RbMn3VO9 (P-6c2)

The starting structure is that of RbGe3NbO9 (P-6c2), with Ge replaced by Mn, and Nb replaced by V.

VASP relaxed the atoms and the lattice in PBE+U, with PBE PAW potentials (O, V_pv, Mn_pv, Rb_sv), a 520 eV cutoff, Gaussian smearing of 0.05 eV, U = 3.25 eV on V d, U = 3.9 eV on Mn d and 4×4×2 k-points along the computed cell's own vectors. r2SCAN was run once at that geometry, with no U, from the same starting spins. The spins are collinear and spin–orbit coupling is left out, so no moment has an orbital part. An atom's moment is the part within a sphere round it, so the atoms' moments needn't add up to the cell's. In a test, such moments on V to Ni lay typically 0.2 to 0.4 μB from measured ordered moments. In a test, a search of spin orders like the one below ended with antiparallel spins for three in four known antiferromagnets, and with parallel ones for seven in eight ferromagnets.

Computing times, on virtual CPUs of a shared Intel Xeon server
Method | k-points | Work | Runs | Total CPU time
PBE+U (VASP) | 4×4×2 | 1 cell of 28 atoms, relaxed | 4 | 4.5 h
r2SCAN (VASP) | 4×4×2 | 1 cell of 28 atoms, fixed geometry | 1 | 64 min
A total includes any relaxation, mostly from another method's geometry, and further runs for band edges, spin states, other properties or references, whose cells and meshes can differ.

A machine-learned potential finds that the relaxed structure, once disturbed, distorts and gains about 69 meV per atom or more. The PBE+U formation energy is against the pure elements, each relaxed by the same method but with no U on V or Mn. It includes the fitted corrections of Wang et al. (2021) that the Materials Project uses: −0.687 eV for each O, −1.700 eV for each V and −1.668 eV for each Mn. In a test on known compounds, such values lay typically 0.05 eV per atom from measured enthalpies, and over 0.18 in one case of ten. It doesn't show whether the crystal is stable against other compounds.

The crystal is hexagonal (P-6c2). Its 28-atom cell in fractional coordinates:
a, b, c = 7.305, 7.305, 9.897 Å; α, β, γ = 90°, 90°, 120°
O 0.2448 0.1755 0.25
O 0.9307 0.7552 0.25
O 0.8245 0.0693 0.25
O 0.8245 0.7552 0.75
O 0.9307 0.1755 0.75
O 0.2448 0.0693 0.75
O 0.1104 0.4612 0.1078
O 0.3509 0.8896 0.3922
O 0.5388 0.6491 0.3922
O 0.5388 0.6491 0.1078
O 0.3509 0.8896 0.1078
O 0.5388 0.8896 0.8922
O 0.3509 0.4612 0.8922
O 0.1104 0.6491 0.8922
O 0.3509 0.4612 0.6078
O 0.1104 0.6491 0.6078
O 0.1104 0.4612 0.3922
O 0.5388 0.8896 0.6078
V 0.3333 0.6667 0
V 0.3333 0.6667 0.5
Mn 0.0926 0.303 0.25
Mn 0.2105 0.9074 0.25
Mn 0.697 0.7895 0.25
Mn 0.697 0.9074 0.75
Mn 0.2105 0.303 0.75
Mn 0.0926 0.7895 0.75
Rb 0.6667 0.3333 0
Rb 0.6667 0.3333 0.5

Spin moments in μB, in the same order of atoms:
PBE+U: −0.18 −0.18 −0.18 −0.18 −0.18 −0.18 −0.10 −0.10 −0.10 −0.10 −0.10 −0.10 −0.10 −0.10 −0.10 −0.10 −0.10 −0.10 0.45 0.45 3.16 3.16 3.16 3.16 3.16 3.16 0.00 0.00
r2SCAN: −0.08 −0.08 −0.08 −0.08 −0.08 −0.08 −0.02 −0.02 −0.02 −0.02 −0.02 −0.02 −0.02 −0.02 −0.02 −0.02 −0.02 −0.02 0.53 0.53 2.84 2.84 2.84 2.84 2.84 2.84 0.00 0.00

Net spin moment of the 28-atom cell: PBE+U gives 18.00 μB, r2SCAN gives 17.99 μB
Formation energy: PBE+U gives −1.764 eV/atom
Volume: PBE+U gives 16.33 Å³ per atom

In PBE+U the state given has parallel spins, and a gap at the computed k-points. Its spins started with sizes of 3 μB on V and 5 μB on Mn. The crystal was first relaxed from a start with parallel spins, and two other patterns of signs were then tried at that geometry. The first state is the one given. The nearest other had antiparallel spins that don't cancel, with a net moment of 12.00 μB for this cell, and lay 67 meV per atom of Mn or V above it. An order that wasn't tried may lie lower. The relaxation kept the symmetry of the atoms and their starting spins. Any distortions of under 0.02 Å were then averaged out.